Relaxed structures: LiScRhSb

In LiScRhSb, one Rh atom in 8 was replaced by Ni, Ru or Pd. All runs used one cell of 32 atoms, in which the atoms and the lattice relaxed.

Ni substituting for Rh in LiScRhSb (F-43m), 1 in 8, relaxed in r2SCAN:
{"group": "F-43m", "cell": {"a": 12.798}, "sites": [["Li", "4a", 0, 0, 0], ["Li", "4b", 0, 0, 0.5], ["Li", "24g", 0.0037, 0.25, 0.25], ["Ni", "4d", 0.25, 0.25, 0.75], ["Rh", "4c", 0.25, 0.25, 0.25], ["Rh", "24f", 0, 0, 0.2497], ["Sb", "16e", 0.1249, 0.1249, 0.3751], ["Sb", "16e", 0.1272, 0.1272, 0.8728], ["Sc", "16e", 0.1245, 0.1245, 0.1245], ["Sc", "16e", 0.1259, 0.1259, 0.6259]]}

Ni substituting for Rh in LiScRhSb (F-43m), 1 in 8, relaxed in PBEsol:
{"group": "F-43m", "cell": {"a": 12.705}, "sites": [["Li", "4a", 0, 0, 0], ["Li", "4b", 0, 0, 0.5], ["Li", "24g", 0.0038, 0.25, 0.25], ["Ni", "4d", 0.25, 0.25, 0.75], ["Rh", "4c", 0.25, 0.25, 0.25], ["Rh", "24f", 0, 0, 0.2497], ["Sb", "16e", 0.1249, 0.1249, 0.3751], ["Sb", "16e", 0.1272, 0.1272, 0.8728], ["Sc", "16e", 0.1245, 0.1245, 0.1245], ["Sc", "16e", 0.1261, 0.1261, 0.6261]]}

Ni substituting for Rh in LiScRhSb (F-43m), 1 in 8, relaxed in r2SCAN+rVV10:
{"group": "F-43m", "cell": {"a": 12.756}, "sites": [["Li", "4a", 0, 0, 0], ["Li", "4b", 0, 0, 0.5], ["Li", "24g", 0.0037, 0.25, 0.25], ["Ni", "4d", 0.25, 0.25, 0.75], ["Rh", "4c", 0.25, 0.25, 0.25], ["Rh", "24f", 0, 0, 0.2497], ["Sb", "16e", 0.1249, 0.1249, 0.3751], ["Sb", "16e", 0.1272, 0.1272, 0.8728], ["Sc", "16e", 0.1245, 0.1245, 0.1245], ["Sc", "16e", 0.1259, 0.1259, 0.6259]]}

Ru substituting for Rh in LiScRhSb (F-43m), 1 in 8, relaxed in r2SCAN:
{"group": "F-43m", "cell": {"a": 12.817}, "sites": [["Li", "4a", 0, 0, 0], ["Li", "4b", 0, 0, 0.5], ["Li", "24g", 0.001, 0.25, 0.75], ["Rh", "4c", 0.25, 0.25, 0.25], ["Rh", "24f", 0, 0, 0.249], ["Ru", "4d", 0.25, 0.25, 0.75], ["Sb", "16e", 0.125, 0.125, 0.375], ["Sb", "16e", 0.1258, 0.1258, 0.8742], ["Sc", "16e", 0.1249, 0.1249, 0.1249], ["Sc", "16e", 0.1254, 0.1254, 0.6254]]}

Ru substituting for Rh in LiScRhSb (F-43m), 1 in 8, relaxed in PBEsol:
{"group": "F-43m", "cell": {"a": 12.724}, "sites": [["Li", "4a", 0, 0, 0], ["Li", "4b", 0, 0, 0.5], ["Li", "24g", 0.0009, 0.25, 0.75], ["Rh", "4c", 0.25, 0.25, 0.25], ["Rh", "24f", 0, 0, 0.2491], ["Ru", "4d", 0.25, 0.25, 0.75], ["Sb", "16e", 0.125, 0.125, 0.375], ["Sb", "16e", 0.1258, 0.1258, 0.8742], ["Sc", "16e", 0.1249, 0.1249, 0.1249], ["Sc", "16e", 0.1253, 0.1253, 0.6253]]}

Ru substituting for Rh in LiScRhSb (F-43m), 1 in 8, relaxed in r2SCAN+rVV10:
{"group": "F-43m", "cell": {"a": 12.775}, "sites": [["Li", "4a", 0, 0, 0], ["Li", "4b", 0, 0, 0.5], ["Li", "24g", 0.001, 0.25, 0.75], ["Rh", "4c", 0.25, 0.25, 0.25], ["Rh", "24f", 0, 0, 0.2491], ["Ru", "4d", 0.25, 0.25, 0.75], ["Sb", "16e", 0.125, 0.125, 0.375], ["Sb", "16e", 0.1258, 0.1258, 0.8742], ["Sc", "16e", 0.1249, 0.1249, 0.1249], ["Sc", "16e", 0.1253, 0.1253, 0.6253]]}

Pd substituting for Rh in LiScRhSb (F-43m), 1 in 8, relaxed in r2SCAN:
{"group": "F-43m", "cell": {"a": 12.852}, "sites": [["Li", "4a", 0, 0, 0], ["Li", "4b", 0, 0, 0.5], ["Li", "24g", 0.0013, 0.25, 0.25], ["Pd", "4d", 0.25, 0.25, 0.75], ["Rh", "4c", 0.25, 0.25, 0.25], ["Rh", "24f", 0, 0, 0.251], ["Sb", "16e", 0.1241, 0.1241, 0.8759], ["Sb", "16e", 0.1253, 0.1253, 0.3747], ["Sc", "16e", 0.1237, 0.1237, 0.6237], ["Sc", "16e", 0.1252, 0.1252, 0.1252]]}

Pd substituting for Rh in LiScRhSb (F-43m), 1 in 8, relaxed in PBEsol:
{"group": "F-43m", "cell": {"a": 12.757}, "sites": [["Li", "4a", 0, 0, 0], ["Li", "4b", 0, 0, 0.5], ["Li", "24g", 0.0013, 0.25, 0.25], ["Pd", "4d", 0.25, 0.25, 0.75], ["Rh", "4c", 0.25, 0.25, 0.25], ["Rh", "24f", 0, 0, 0.2508], ["Sb", "16e", 0.1241, 0.1241, 0.8759], ["Sb", "16e", 0.1253, 0.1253, 0.3747], ["Sc", "16e", 0.1238, 0.1238, 0.6238], ["Sc", "16e", 0.1251, 0.1251, 0.1251]]}

Pd substituting for Rh in LiScRhSb (F-43m), 1 in 8, relaxed in r2SCAN+rVV10:
{"group": "F-43m", "cell": {"a": 12.809}, "sites": [["Li", "4a", 0, 0, 0], ["Li", "4b", 0, 0, 0.5], ["Li", "24g", 0.0013, 0.25, 0.25], ["Pd", "4d", 0.25, 0.25, 0.75], ["Rh", "4c", 0.25, 0.25, 0.25], ["Rh", "24f", 0, 0, 0.2509], ["Sb", "16e", 0.1241, 0.1241, 0.8759], ["Sb", "16e", 0.1253, 0.1253, 0.3747], ["Sc", "16e", 0.1238, 0.1238, 0.6238], ["Sc", "16e", 0.1252, 0.1252, 0.1252]]}
